Relaxed structures: Mo5B2Si

In Mo5B2Si, one Si atom in 4 was replaced by Ge or In. All runs used one cell of 32 atoms, in which the atoms and the lattice relaxed.

Ge substituting for Si in Mo5B2Si (Fmmm), 1 in 4, relaxed in PBEsol (VASP):
{"group": "C222", "cell": {"a": 8.508, "b": 11.039, "c": 8.501}, "sites": [["B", "4k", 0.25, 0.25, 0.1278], ["B", "4k", 0.25, 0.25, 0.3726], ["B", "8l", 0.1279, 0.2497, 0.7497], ["Ge", "2a", 0, 0, 0], ["Mo", "4g", 0, 0.2506, 0], ["Mo", "4h", 0, 0.25, 0.5], ["Mo", "8l", 0.0859, 0.3896, 0.2504], ["Mo", "8l", 0.0868, 0.1116, 0.2527], ["Mo", "8l", 0.2471, 0.3886, 0.9126], ["Mo", "8l", 0.2493, 0.3895, 0.5856], ["Si", "2b", 0, 0.5, 0], ["Si", "2c", 0, 0.5, 0.5], ["Si", "2d", 0, 0, 0.5]]}

In substituting for Si in Mo5B2Si (Fmmm), 1 in 4, relaxed in PBEsol (VASP):
{"group": "C222", "cell": {"a": 8.557, "b": 11.086, "c": 8.559}, "sites": [["B", "4k", 0.25, 0.25, 0.1261], ["B", "4k", 0.25, 0.25, 0.3764], ["B", "8l", 0.125, 0.2481, 0.7486], ["In", "2a", 0, 0, 0], ["Mo", "4g", 0, 0.2511, 0], ["Mo", "4h", 0, 0.2501, 0.5], ["Mo", "8l", 0.0869, 0.39, 0.2515], ["Mo", "8l", 0.0899, 0.1146, 0.26], ["Mo", "8l", 0.2394, 0.3862, 0.9083], ["Mo", "8l", 0.2476, 0.3894, 0.5866], ["Si", "2b", 0, 0.5, 0], ["Si", "2c", 0, 0.5, 0.5], ["Si", "2d", 0, 0, 0.5]]}
